Relaxed structures from a DFT study of H on N's site in Si3N4 (P63/m)

They can include metastable forms and reference structures, such as a clean host or a free molecule. Learned potentials proposed many of the starting structures, and made any amorphous part.

A periodic cell (HN47Si36, charge +2), relaxed in r2SCAN:
84
Lattice="3.8028 -6.5866 5.8122 -7.6055 0 5.8122 -3.8028 -6.5866 -5.8122" pbc="T T T"
N -2.799 -8.772 -2.18
N -6.201 -6.393 -2.184
N -2.435 -4.623 -2.179
N -1.046 -11.007 -0.734
Si -3.633 -9.284 -0.75
N -5.201 -8.573 -0.73
N -9.033 -6.789 -0.718
N -1.411 -6.801 -0.723
Si -6.22 -5.455 -0.731
Si -1.601 -5.054 -0.724
N -4.84 -4.398 -0.737
N -1.391 -1.975 -0.74
Si -0.258 -10.665 0.727
H -0.3 -8.913 0.723
N -7.619 -8.781 0.749
N -2.836 -8.781 0.721
Si -6.026 -8.117 0.725
Si -9 -7.745 0.728
Si -1.567 -7.673 0.722
N -6.188 -6.394 0.721
N -2.449 -4.636 0.723
Si -4.028 -3.917 0.72
N -3.815 -2.203 0.698
Si -2.223 -1.528 0.72
Si -2.463 -12.041 2.181
Si -5.419 -11.666 2.175
N -3.828 -10.991 2.179
N -1.045 -11.012 2.185
Si -3.628 -9.286 2.189
N -5.2 -8.566 2.19
N -9.029 -6.797 2.185
N -1.405 -6.803 2.167
Si -6.219 -5.449 2.167
Si 1.367 -5.387 2.211
Si -9.198 -5.076 2.191
Si -1.605 -5.054 2.176
N -7.608 -4.414 2.178
N -4.845 -4.397 2.172
N -0.017 -4.386 2.17
Si -7.335 -2.727 2.205
Si 0.193 -2.664 2.173
N -1.395 -1.983 2.171
N 0.008 -8.792 3.527
N -6.236 -11.195 3.637
Si -7.816 -10.5 3.636
Si -0.215 -10.508 3.63
N -2.768 -8.79 3.613
Si -6.029 -8.093 3.632
Si 1.585 -8.094 3.63
Si -9.008 -7.756 3.63
Si -1.379 -7.758 3.622
N -6.205 -6.378 3.634
N 1.394 -6.378 3.626
N -2.451 -4.639 3.622
Si -4.025 -3.908 3.624
N -6.573 -2.193 3.647
N -3.811 -2.196 3.63
Si -2.223 -1.53 3.626
Si -5.184 -1.154 3.639
N -7.611 -8.783 3.73
Si -5.396 -11.658 5.076
N -3.802 -11 5.089
Si -3.535 -9.316 5.062
N -5.118 -8.532 5.065
N -1.413 -6.81 5.07
Si -6.236 -5.389 5.05
Si 1.338 -5.447 5.088
Si -1.62 -5.084 5.079
N -7.622 -4.386 5.091
N -4.829 -4.404 5.082
N -0.029 -4.406 5.079
Si -7.405 -2.664 5.092
N -6.239 -11.164 6.542
N -2.812 -8.744 6.537
Si -5.436 -7.831 6.537
Si -1.378 -7.738 6.536
N 1.394 -6.389 6.536
N -6.166 -6.345 6.538
N -2.454 -4.639 6.534
Si -4.023 -3.906 6.537
N -6.601 -2.172 6.54
N -5.113 -8.529 8.01
N -1.424 -6.8 7.992
N -4.827 -4.398 8

A periodic cell (HN47Si36), relaxed in r2SCAN:
84
Lattice="3.8028 -6.5866 5.8122 -7.6055 0 5.8122 -3.8028 -6.5866 -5.8122" pbc="T T T"
N -2.77 -8.739 -2.176
N -2.418 -4.608 -2.187
N -6.252 -6.391 -2.15
N -1.001 -11.169 -0.765
N -1.421 -1.956 -0.751
Si -3.525 -9.235 -0.697
N -5.129 -8.526 -0.702
N -8.967 -6.82 -0.749
N -1.386 -6.744 -0.736
Si -6.234 -5.416 -0.719
Si -1.578 -5.028 -0.727
N -4.816 -4.421 -0.733
Si -0.208 -10.87 0.726
H -0.007 -9.468 0.708
N -7.579 -8.768 0.746
N -2.612 -8.765 0.742
Si -5.993 -8.08 0.738
Si -8.966 -7.735 0.726
Si -1.153 -7.654 0.742
N -6.2 -6.358 0.736
N -2.413 -4.573 0.727
Si -4.015 -3.911 0.717
N -3.833 -2.195 0.698
Si -2.241 -1.525 0.721
Si -2.475 -12.062 2.196
Si -5.387 -11.636 2.178
N -1.008 -11.17 2.211
N -3.796 -10.953 2.177
Si -3.544 -9.233 2.175
N -5.15 -8.529 2.185
N -8.949 -6.817 2.203
N -1.417 -6.739 2.208
Si -6.222 -5.403 2.181
Si 1.398 -5.368 2.184
Si -9.163 -5.104 2.198
Si -1.58 -5.023 2.185
N -7.608 -4.362 2.179
N -4.812 -4.399 2.176
N 0.009 -4.343 2.184
Si 0.212 -2.631 2.18
N -1.379 -1.94 2.179
N -0.064 -8.804 3.534
N -6.209 -11.206 3.64
Si -0.218 -10.537 3.614
Si -6.013 -8.081 3.648
Si 1.529 -8.109 3.598
Si -1.418 -7.716 3.634
N 1.341 -6.388 3.594
N -6.186 -6.349 3.638
N -2.412 -4.579 3.639
Si -3.997 -3.891 3.62
N -3.793 -2.188 3.61
N -6.638 -2.114 3.602
Si -5.181 -1.157 3.608
Si -7.795 -10.515 3.662
N -7.602 -8.791 3.745
N -2.828 -8.723 3.666
Si -8.97 -7.734 3.659
Si -2.201 -1.514 3.652
Si -5.361 -11.697 5.072
N -3.808 -10.953 5.095
Si -3.661 -9.226 5.11
N -5.274 -8.553 5.133
N -1.405 -6.77 5.086
Si 1.332 -5.475 5.066
Si -6.201 -5.356 5.073
Si -1.583 -5.039 5.088
N 0.012 -4.365 5.098
N -7.599 -4.338 5.074
N -4.807 -4.342 5.072
Si -7.418 -2.621 5.07
N -6.202 -11.412 6.541
N -2.83 -8.714 6.54
Si -6.201 -7.965 6.534
Si -1.404 -7.727 6.532
N 1.351 -6.397 6.536
N -6.077 -6.239 6.531
N -2.422 -4.603 6.541
Si -3.999 -3.892 6.543
N -6.601 -2.121 6.528
N -5.296 -8.566 7.941
Si -3.667 -9.218 7.969
N -1.394 -6.775 7.981
N -4.803 -4.358 8.013

A periodic cell (HN47Si36, charge -2), relaxed in r2SCAN:
84
Lattice="3.8028 -6.5866 5.8122 -7.6055 0 5.8122 -3.8028 -6.5866 -5.8122" pbc="T T T"
N -6.163 -6.355 -2.193
N -2.416 -4.608 -2.195
N -2.8 -8.747 -2.149
N -0.908 -11.198 -0.766
Si -3.592 -9.214 -0.665
N -5.206 -8.559 -0.724
N -8.94 -6.844 -0.747
N -1.429 -6.747 -0.743
Si -6.202 -5.413 -0.73
Si -1.581 -5.049 -0.732
N -4.795 -4.404 -0.743
N -1.39 -1.955 -0.723
H -0.973 -9.17 0.05
Si -0.047 -10.438 0.654
N -7.599 -8.792 0.737
Si -6.016 -8.1 0.746
Si -8.974 -7.751 0.739
Si -1.235 -7.759 0.711
N -6.173 -6.371 0.728
N -2.405 -4.572 0.727
Si -3.998 -3.905 0.715
N -3.813 -2.186 0.713
Si -2.22 -1.504 0.731
N -2.907 -8.593 0.789
N -0.988 -10.947 2.131
Si -2.381 -11.97 2.157
Si -5.354 -11.647 2.183
N -3.777 -10.947 2.186
Si -3.623 -9.205 2.202
N -5.239 -8.575 2.218
N -8.943 -6.845 2.218
N -1.468 -6.757 2.213
Si -6.211 -5.426 2.193
Si 1.4 -5.44 2.155
Si -9.17 -5.126 2.185
Si -1.578 -5.058 2.183
N -7.594 -4.393 2.191
N -4.796 -4.415 2.176
N 0.015 -4.375 2.187
Si -7.457 -2.658 2.18
Si 0.213 -2.666 2.201
N -1.373 -1.957 2.181
N -6.18 -11.227 3.634
Si -0.195 -10.485 3.589
N -0.032 -8.764 3.605
Si 1.571 -8.093 3.621
Si -1.421 -7.713 3.632
N -6.182 -6.374 3.644
N 1.365 -6.38 3.62
N -2.396 -4.577 3.648
Si -3.989 -3.907 3.63
N -6.607 -2.157 3.628
N -3.794 -2.194 3.597
Si -2.21 -1.5 3.631
Si -5.182 -1.174 3.613
Si -7.778 -10.553 3.651
N -7.612 -8.818 3.727
N -2.835 -8.723 3.674
Si -6.034 -8.109 3.686
Si -8.98 -7.762 3.688
Si -5.355 -11.716 5.091
N -3.787 -10.976 5.096
Si -3.664 -9.236 5.118
N -5.251 -8.582 5.127
N -1.415 -6.775 5.099
Si -6.202 -5.435 5.119
Si 1.416 -5.439 5.077
Si -1.553 -5.044 5.093
N -7.592 -4.371 5.086
N -4.801 -4.387 5.077
N 0.04 -4.365 5.112
Si -7.405 -2.658 5.089
N -6.199 -11.475 6.542
Si -1.402 -7.74 6.536
N -6.115 -6.355 6.541
N 1.388 -6.376 6.547
N -2.399 -4.607 6.546
Si -3.993 -3.921 6.544
N -6.597 -2.151 6.548
N -2.806 -8.753 6.554
Si -6.377 -8.289 6.589
N -5.234 -8.58 8.009
N -1.398 -6.791 7.987
N -4.795 -4.405 7.998

A periodic cell (HN47Si36, charge -4), relaxed in r2SCAN:
84
Lattice="3.8028 -6.5866 5.8122 -7.6055 0 5.8122 -3.8028 -6.5866 -5.8122" pbc="T T T"
N -2.813 -8.738 -2.183
N -6.245 -6.377 -2.198
N -2.417 -4.643 -2.184
N -1.038 -11.031 -0.765
N -5.233 -8.558 -0.769
N -8.994 -6.815 -0.755
Si -6.225 -5.409 -0.757
N -4.802 -4.428 -0.761
Si -3.618 -9.227 -0.707
N -1.351 -6.831 -0.709
Si -1.577 -5.132 -0.73
N -1.366 -1.925 -0.742
Si -0.167 -10.134 0.704
N -7.611 -8.768 0.695
N -2.934 -8.646 0.706
Si -6.018 -8.093 0.711
Si -8.992 -7.732 0.723
N -6.197 -6.366 0.704
N -2.414 -4.604 0.71
Si -4.002 -3.917 0.684
N -3.808 -2.195 0.745
Si -2.226 -1.498 0.698
Si -1.048 -7.98 0.8
H 0.514 -9.399 1.851
Si -2.425 -11.994 2.149
Si -3.611 -9.23 2.132
Si -9.221 -5.094 2.144
N -4.811 -4.413 2.147
Si -5.408 -11.645 2.176
N -1.033 -11.058 2.166
N -3.829 -10.97 2.162
N -5.222 -8.556 2.173
N -8.985 -6.821 2.194
N -1.472 -6.771 2.221
Si -6.233 -5.415 2.164
Si -1.589 -5.093 2.169
N -7.614 -4.388 2.165
N -0.003 -4.374 2.164
Si 0.203 -2.666 2.175
N -1.38 -1.941 2.155
Si -0.198 -10.482 3.542
N -6.234 -11.22 3.63
N -7.595 -8.773 3.606
N -2.777 -8.793 3.602
Si 1.574 -8.075 3.589
Si -1.4 -7.741 3.613
N 1.371 -6.358 3.599
N -6.181 -6.348 3.613
N -2.427 -4.573 3.622
Si -4.009 -3.89 3.597
N -6.585 -2.19 3.619
N -3.816 -2.182 3.573
Si -2.237 -1.5 3.6
Si -5.2 -1.159 3.611
Si -7.816 -10.487 3.675
Si -6.006 -8.086 3.651
Si -8.977 -7.754 3.669
N -0.012 -8.757 3.797
N -5.118 -8.473 5.04
N -4.817 -4.34 5.044
Si -5.412 -11.668 5.105
N -3.81 -10.974 5.068
Si -3.62 -9.239 5.056
N -1.467 -6.784 5.09
Si -6.193 -5.411 5.09
Si 1.381 -5.402 5.056
Si -1.605 -5.059 5.073
N -7.606 -4.383 5.069
N -0.027 -4.376 5.067
Si -7.413 -2.672 5.068
N -6.255 -11.371 6.526
N -2.769 -8.797 6.522
Si -6.32 -8.225 6.538
Si -1.398 -7.749 6.523
N 1.341 -6.377 6.51
N -6.018 -6.283 6.509
N -2.446 -4.609 6.531
Si -4.025 -3.895 6.531
N -6.598 -2.162 6.527
Si -6.195 -5.415 7.946
Si -3.632 -9.246 7.966
N -5.144 -8.487 7.995
N -1.445 -6.792 7.975
N -4.816 -4.349 7.998

A periodic cell (HN47Si36, charge -3, atomic moments summing to 0.4 μB), relaxed in r2SCAN:
84
Lattice="3.8028 -6.5866 5.8122 -7.6055 0 5.8122 -3.8028 -6.5866 -5.8122" pbc="T T T"
N -2.815 -8.736 -2.185
N -6.249 -6.377 -2.191
N -2.424 -4.65 -2.187
N -5.229 -8.554 -0.757
N -8.997 -6.814 -0.757
Si -6.233 -5.407 -0.752
N -4.81 -4.421 -0.759
N -1.04 -11.026 -0.747
Si -3.616 -9.226 -0.706
N -1.341 -6.839 -0.714
Si -1.579 -5.137 -0.734
N -1.37 -1.93 -0.736
N -7.612 -8.766 0.705
N -2.906 -8.661 0.711
Si -6.023 -8.087 0.718
Si -1.041 -8 0.749
Si -8.996 -7.735 0.716
N -6.204 -6.361 0.71
N -2.42 -4.625 0.706
Si -4.003 -3.923 0.687
N -3.808 -2.2 0.723
Si -2.228 -1.499 0.704
Si -0.226 -10.223 0.752
H 0.634 -9.492 1.763
Si -3.615 -9.227 2.138
Si -9.231 -5.082 2.135
N -4.821 -4.408 2.147
Si -2.447 -12.001 2.161
Si -5.415 -11.648 2.169
N -1.053 -11.052 2.18
N -3.837 -10.966 2.166
N -5.224 -8.55 2.183
N -8.996 -6.811 2.179
N -1.4 -6.809 2.185
Si -6.241 -5.409 2.165
Si 1.41 -5.391 2.157
Si -1.584 -5.119 2.154
N -7.626 -4.376 2.162
N -0.008 -4.376 2.163
Si 0.196 -2.665 2.176
N -1.383 -1.942 2.159
N -6.245 -11.222 3.621
Si -0.199 -10.492 3.556
N -7.605 -8.775 3.637
N -2.805 -8.765 3.615
Si 1.584 -8.063 3.608
Si -1.398 -7.745 3.608
N -6.18 -6.348 3.62
N 1.377 -6.347 3.611
N -2.432 -4.614 3.607
Si -4.004 -3.897 3.592
N -6.58 -2.192 3.623
N -3.809 -2.188 3.575
Si -2.232 -1.5 3.608
Si -5.193 -1.163 3.61
Si -7.823 -10.49 3.675
N -0.004 -8.763 3.719
Si -6.023 -8.085 3.656
Si -8.988 -7.747 3.654
N -4.816 -4.335 5.044
Si -5.42 -11.67 5.088
N -3.82 -10.971 5.069
Si -3.632 -9.24 5.071
N -5.177 -8.509 5.084
N -1.448 -6.789 5.08
Si -6.193 -5.392 5.082
Si 1.372 -5.402 5.07
Si -1.605 -5.065 5.067
N -7.61 -4.384 5.071
N -0.029 -4.373 5.069
Si -7.411 -2.671 5.071
N -6.272 -11.334 6.502
N -2.778 -8.784 6.522
Si -1.395 -7.749 6.518
N 1.339 -6.377 6.52
N -6 -6.255 6.52
N -2.451 -4.618 6.523
Si -4.024 -3.892 6.53
N -6.6 -2.165 6.529
Si -6.219 -8.079 6.565
Si -3.623 -9.235 7.973
N -5.123 -8.438 8.006
N -1.436 -6.795 7.972
N -4.82 -4.335 8.003

A periodic cell (HN47Si36, charge -1, atomic moments summing to 0.5 μB), relaxed in r2SCAN:
84
Lattice="3.8028 -6.5866 5.8122 -7.6055 0 5.8122 -3.8028 -6.5866 -5.8122" pbc="T T T"
N -2.805 -8.757 -2.15
N -6.146 -6.355 -2.201
N -2.414 -4.6 -2.195
N -0.934 -11.102 -0.74
Si -3.63 -9.236 -0.691
N -5.228 -8.574 -0.733
N -8.967 -6.827 -0.733
N -1.444 -6.746 -0.745
Si -6.194 -5.422 -0.732
Si -1.585 -5.038 -0.732
N -4.796 -4.397 -0.743
N -1.372 -1.965 -0.718
H -0.967 -9.038 0.064
Si -0.07 -10.388 0.675
N -7.611 -8.797 0.741
Si -6.026 -8.11 0.742
Si -8.982 -7.753 0.739
Si -1.441 -7.736 0.69
N -6.168 -6.381 0.724
N -2.411 -4.587 0.729
Si -3.999 -3.903 0.719
N -3.798 -2.186 0.715
Si -2.206 -1.505 0.731
N -2.981 -8.603 0.777
N -0.992 -10.902 2.13
Si -2.374 -11.965 2.156
Si -5.365 -11.654 2.182
N -3.783 -10.958 2.184
Si -3.649 -9.225 2.212
N -5.253 -8.589 2.219
N -8.976 -6.829 2.208
N -1.448 -6.785 2.188
Si 1.393 -5.453 2.167
Si -6.205 -5.438 2.189
Si -9.17 -5.105 2.183
Si -1.58 -5.066 2.179
N -7.585 -4.402 2.192
N -4.799 -4.417 2.177
N 0.013 -4.393 2.187
Si -7.407 -2.676 2.187
Si 0.211 -2.678 2.198
N -1.373 -1.97 2.18
N -6.194 -11.222 3.635
Si -7.788 -10.54 3.643
Si -0.19 -10.474 3.602
N -0.004 -8.757 3.599
Si 1.599 -8.094 3.635
Si -1.404 -7.73 3.63
N -6.186 -6.386 3.643
N 1.4 -6.378 3.637
N -2.406 -4.605 3.64
Si -3.997 -3.916 3.634
N -6.584 -2.176 3.639
N -3.798 -2.199 3.609
Si -2.215 -1.504 3.623
Si -5.179 -1.169 3.625
N -7.618 -8.807 3.727
N -2.817 -8.737 3.657
Si -6.035 -8.116 3.681
Si -8.995 -7.759 3.673
Si -5.358 -11.693 5.09
N -3.778 -10.983 5.089
Si -3.621 -9.253 5.111
N -5.206 -8.583 5.113
N -1.406 -6.787 5.09
Si -6.212 -5.453 5.112
Si 1.42 -5.424 5.088
Si -1.566 -5.06 5.091
N -7.59 -4.385 5.093
N -4.807 -4.415 5.087
N 0.028 -4.379 5.106
Si -7.391 -2.671 5.094
N -6.194 -11.358 6.541
Si -1.384 -7.742 6.538
N -6.17 -6.407 6.545
N 1.417 -6.371 6.547
N -2.406 -4.617 6.543
Si -3.998 -3.927 6.543
N -2.779 -8.767 6.552
Si -6.198 -8.261 6.588
N -6.591 -2.17 6.553
N -5.175 -8.571 8.023
N -1.397 -6.795 7.991
N -4.804 -4.422 7.994

A periodic cell (HN47Si36, charge +1, atomic moments summing to 0.5 μB), relaxed in r2SCAN:
84
Lattice="3.8028 -6.5866 5.8122 -7.6055 0 5.8122 -3.8028 -6.5866 -5.8122" pbc="T T T"
N -2.8 -8.78 -2.177
N -6.164 -6.384 -2.197
N -2.416 -4.586 -2.199
N -1.008 -10.978 -0.712
Si -3.638 -9.277 -0.743
N -5.213 -8.581 -0.74
N -8.999 -6.821 -0.733
N -1.497 -6.757 -0.747
Si -6.194 -5.448 -0.737
Si -1.605 -5.028 -0.733
N -4.81 -4.397 -0.746
N -1.378 -1.987 -0.734
Si -0.138 -10.611 0.721
N -7.616 -8.802 0.746
N -2.894 -8.737 0.724
H -0.386 -8.57 0.724
Si -6.026 -8.125 0.722
Si -8.989 -7.758 0.729
Si -1.614 -7.618 0.726
N -6.17 -6.397 0.717
N -2.43 -4.589 0.725
Si -4.018 -3.901 0.721
N -3.803 -2.189 0.697
Si -2.208 -1.525 0.719
Si -2.417 -12.018 2.169
Si -5.399 -11.672 2.174
N -3.805 -10.994 2.177
N -1.008 -10.965 2.157
Si -3.634 -9.281 2.189
N -5.216 -8.589 2.19
N -9.006 -6.821 2.193
N -1.497 -6.754 2.195
Si -6.204 -5.453 2.172
Si 1.37 -5.446 2.186
Si -9.165 -5.101 2.195
Si -1.607 -5.025 2.187
N -7.587 -4.417 2.18
N -4.816 -4.418 2.175
N 0 -4.401 2.173
Si -7.359 -2.711 2.184
Si 0.205 -2.681 2.174
N -1.384 -1.991 2.17
N -0.001 -8.757 3.528
N -6.224 -11.217 3.636
Si -7.807 -10.513 3.634
Si -0.198 -10.479 3.616
N -2.786 -8.782 3.62
Si -6.027 -8.116 3.636
Si 1.601 -8.101 3.634
Si -9.014 -7.756 3.649
Si -1.405 -7.735 3.619
N -6.198 -6.398 3.631
N 1.424 -6.38 3.642
N -2.43 -4.593 3.644
Si -4.023 -3.92 3.639
N -6.58 -2.196 3.637
N -3.811 -2.206 3.621
Si -2.221 -1.531 3.618
Si -5.185 -1.171 3.624
N -7.619 -8.789 3.736
Si -5.359 -11.693 5.064
N -3.781 -11.005 5.077
Si -3.559 -9.298 5.079
N -5.151 -8.584 5.065
N -1.42 -6.801 5.076
Si -6.239 -5.455 5.082
Si 1.379 -5.429 5.093
Si -1.6 -5.075 5.085
N -7.606 -4.402 5.091
N -4.83 -4.442 5.095
N -0.005 -4.405 5.087
Si -7.392 -2.684 5.088
N -6.186 -11.287 6.534
N -2.774 -8.784 6.535
Si -5.893 -8.144 6.54
Si -1.384 -7.745 6.53
N -6.242 -6.45 6.543
N 1.429 -6.382 6.535
N -2.431 -4.63 6.539
Si -4.015 -3.931 6.541
N -6.592 -2.181 6.539
N -5.141 -8.571 8.011
N -1.414 -6.806 7.987
N -4.823 -4.431 7.994

A periodic cell (HN47Si36, charge +2), relaxed in r2SCAN:
84
Lattice="3.8028 -6.5866 5.8122 -7.6055 0 5.8122 -3.8028 -6.5866 -5.8122" pbc="T T T"
N -2.769 -8.779 -2.186
N -6.18 -6.399 -2.164
N -2.433 -4.587 -2.214
Si -3.584 -9.311 -0.765
N -1.066 -10.982 -0.716
N -5.123 -8.548 -0.706
N -9.027 -6.799 -0.717
N -1.47 -6.747 -0.746
Si -6.175 -5.446 -0.72
Si -1.598 -5.012 -0.73
N -4.797 -4.412 -0.742
N -1.383 -1.992 -0.735
Si -0.988 -10.072 0.723
N -2.579 -8.967 0.729
N -7.587 -8.782 0.736
N -0.028 -8.695 0.717
Si -5.995 -8.112 0.728
Si -8.975 -7.766 0.723
Si -1.357 -7.589 0.728
N -6.175 -6.388 0.728
N -2.417 -4.578 0.725
Si -4.01 -3.901 0.722
N -3.808 -2.193 0.722
Si -2.21 -1.542 0.725
Si -2.446 -12.076 2.192
Si -5.411 -11.665 2.172
N -3.811 -11.006 2.196
N -1.072 -10.983 2.161
Si -3.589 -9.306 2.221
N -5.134 -8.549 2.169
N -9.037 -6.794 2.165
N -1.471 -6.747 2.196
Si -6.178 -5.443 2.176
Si 1.394 -5.432 2.178
Si -1.595 -5.012 2.192
N -7.576 -4.392 2.159
N -4.805 -4.405 2.18
N 0.014 -4.392 2.18
Si -7.387 -2.661 2.176
Si 0.219 -2.679 2.167
N -1.367 -1.982 2.181
Si -9.101 -5.101 2.266
Si -0.225 -10.481 3.6
N -7.604 -8.768 3.64
N -2.78 -8.771 3.641
N -0.019 -8.772 3.599
Si -6.001 -8.106 3.628
Si 1.586 -8.13 3.623
Si -8.997 -7.741 3.635
Si -1.393 -7.726 3.639
N -6.187 -6.385 3.631
N 1.421 -6.405 3.615
N -2.419 -4.578 3.647
Si -4.012 -3.904 3.643
N -6.59 -2.172 3.627
Si -2.189 -1.537 3.641
Si -5.184 -1.168 3.621
N -6.232 -11.193 3.654
Si -7.824 -10.487 3.654
N -3.793 -2.188 3.652
Si -5.295 -11.697 4.991
N -3.771 -10.979 5.105
Si -3.583 -9.25 5.098
N -5.194 -8.603 5.088
N -1.42 -6.789 5.088
Si 1.359 -5.49 5.07
Si -6.216 -5.428 5.082
Si -1.606 -5.07 5.091
N -7.601 -4.389 5.067
N -4.821 -4.407 5.092
N 0 -4.421 5.091
Si -7.393 -2.672 5.08
H -5.961 -11.331 6.535
N -2.784 -8.754 6.541
Si -6.005 -8.104 6.534
Si -1.377 -7.738 6.538
N -6.2 -6.385 6.534
N 1.399 -6.405 6.538
N -2.427 -4.609 6.545
Si -4.013 -3.914 6.546
N -6.577 -2.181 6.531
N -5.2 -8.613 7.975
N -1.412 -6.793 7.996
N -4.808 -4.413 8.006

A periodic cell (HN47Si36), relaxed in r2SCAN:
84
Lattice="3.8028 -6.5866 5.8122 -7.6055 0 5.8122 -3.8028 -6.5866 -5.8122" pbc="T T T"
N -2.794 -8.748 -2.183
N -6.218 -6.351 -2.197
N -2.414 -4.648 -1.99
N -1.062 -10.988 -0.817
N -4.872 -4.401 -0.751
Si -3.595 -9.26 -0.73
N -5.175 -8.533 -0.735
N -1.358 -6.823 -0.69
N -9.088 -6.731 -0.721
Si -6.304 -5.407 -0.736
N -1.368 -1.969 -0.74
Si -1.561 -5.102 -0.605
Si -0.034 -10.618 0.551
N 0.07 -8.861 0.699
N -2.767 -8.777 0.719
N -7.623 -8.74 0.71
Si -6.019 -8.083 0.712
Si -1.327 -7.817 0.734
Si -9.009 -7.686 0.725
N -6.221 -6.358 0.72
Si -4.021 -3.917 0.701
N -3.797 -2.203 0.703
Si -2.21 -1.517 0.708
N -2.445 -4.644 0.782
Si -2.363 -12.015 2.134
Si -5.37 -11.644 2.12
N -0.852 -11.123 2.085
N -3.763 -10.974 2.158
Si -3.587 -9.256 2.166
N -5.172 -8.543 2.16
N -1.375 -6.829 2.176
N -9.062 -6.728 2.191
Si -6.189 -5.425 2.179
Si 1.366 -5.431 2.155
Si -1.598 -5.099 2.206
N -4.812 -4.393 2.164
N -0.017 -4.392 2.182
Si 0.199 -2.67 2.179
Si -7.364 -2.646 2.187
N -1.38 -1.95 2.172
N -7.544 -4.366 2.254
Si -9.104 -5.017 2.435
N -6.269 -11.176 3.493
Si -7.851 -10.48 3.551
Si -0.182 -10.544 3.611
N -7.619 -8.761 3.587
N -2.775 -8.787 3.627
N 0.014 -8.819 3.605
Si -6.019 -8.102 3.613
Si 1.597 -8.114 3.616
Si -1.363 -7.774 3.629
Si -9.003 -7.728 3.641
N -6.182 -6.376 3.624
N 1.39 -6.392 3.6
N -2.444 -4.628 3.629
Si -4.011 -3.884 3.613
N -6.576 -2.154 3.644
N -3.806 -2.162 3.636
Si -2.211 -1.489 3.624
Si -5.191 -1.111 3.637
Si -5.594 -11.567 5.033
Si 1.361 -5.43 5.045
N -3.917 -10.963 5.128
Si -3.604 -9.262 5.081
N -5.176 -8.542 5.065
N -1.403 -6.802 5.07
Si -6.208 -5.426 5.077
Si -1.601 -5.074 5.066
N -7.59 -4.391 5.128
N -4.822 -4.389 5.057
N -0.018 -4.389 5.066
Si -7.387 -2.666 5.093
N -2.777 -8.766 6.528
Si -5.988 -8.1 6.526
Si -1.372 -7.746 6.526
N -6.192 -6.386 6.521
N 1.405 -6.382 6.498
N -2.431 -4.596 6.499
Si -4.02 -3.881 6.504
N -6.593 -2.15 6.549
H -6.067 -10.762 7.373
N -4.862 -4.385 7.928
N -5.145 -8.539 7.982
N -1.406 -6.785 7.969

A periodic cell (HN47Si36, charge -2), relaxed in r2SCAN:
84
Lattice="3.8028 -6.5866 5.8122 -7.6055 0 5.8122 -3.8028 -6.5866 -5.8122" pbc="T T T"
H -3.532 -5.899 -5.086
N -2.78 -8.733 -2.182
N -6.229 -6.366 -2.175
N -2.443 -4.639 -2.008
N -1 -10.985 -0.756
Si -3.569 -9.251 -0.723
N -5.166 -8.533 -0.725
N -1.336 -6.833 -0.686
N -9.03 -6.727 -0.732
Si -6.284 -5.4 -0.729
N -4.863 -4.392 -0.704
N -1.357 -1.949 -0.721
Si -1.572 -5.112 -0.649
Si 0.26 -10.944 0.731
N 0.109 -8.919 0.733
N -2.763 -8.756 0.723
N -7.615 -8.74 0.712
Si -6.016 -8.075 0.724
Si -1.259 -7.878 0.729
Si -9.008 -7.663 0.73
N -6.227 -6.352 0.73
Si -4.019 -3.923 0.73
N -3.783 -2.203 0.731
Si -2.2 -1.492 0.727
N -2.441 -4.653 0.777
Si -5.375 -11.644 2.115
Si -2.374 -11.982 2.173
N -3.789 -10.966 2.151
N -0.991 -11.002 2.21
Si -3.572 -9.254 2.167
N -5.158 -8.522 2.168
N -1.345 -6.836 2.168
N -9.019 -6.73 2.191
Si -6.279 -5.402 2.185
Si 1.389 -5.425 2.178
Si -1.581 -5.112 2.19
Si -9.343 -4.951 2.238
N -7.647 -4.355 2.21
N -4.848 -4.394 2.184
N -0.004 -4.388 2.187
Si -7.38 -2.658 2.188
Si 0.217 -2.664 2.183
N -1.37 -1.951 2.184
N -6.247 -11.174 3.474
Si -7.823 -10.483 3.631
Si -0.21 -10.517 3.642
N -7.596 -8.758 3.596
N -2.771 -8.751 3.626
Si -6.008 -8.089 3.625
Si 1.602 -8.095 3.634
Si -1.349 -7.759 3.629
Si -8.97 -7.708 3.625
N -6.198 -6.361 3.631
N 1.403 -6.375 3.628
N -2.439 -4.643 3.62
Si -4.018 -3.903 3.624
N -6.568 -2.164 3.644
N -3.798 -2.183 3.636
Si -2.209 -1.492 3.636
Si -5.177 -1.112 3.647
N 0.025 -8.791 3.663
Si -5.547 -11.527 5.033
N -3.854 -10.941 5.072
Si -3.584 -9.246 5.078
N -5.14 -8.499 5.071
N -1.399 -6.795 5.079
Si -6.217 -5.428 5.092
Si 1.431 -5.394 5.081
Si -1.58 -5.067 5.064
N -7.596 -4.387 5.126
N -4.821 -4.395 5.077
N 0.004 -4.381 5.065
Si -7.384 -2.666 5.096
N -2.769 -8.756 6.537
Si -6.003 -8.123 6.539
Si -1.361 -7.746 6.534
N -6.183 -6.381 6.539
N 1.389 -6.365 6.533
N -2.429 -4.597 6.488
Si -4.017 -3.877 6.528
N -6.575 -2.167 6.546
N -5.135 -8.507 8.003
N -1.401 -6.788 7.973
N -4.839 -4.378 7.964
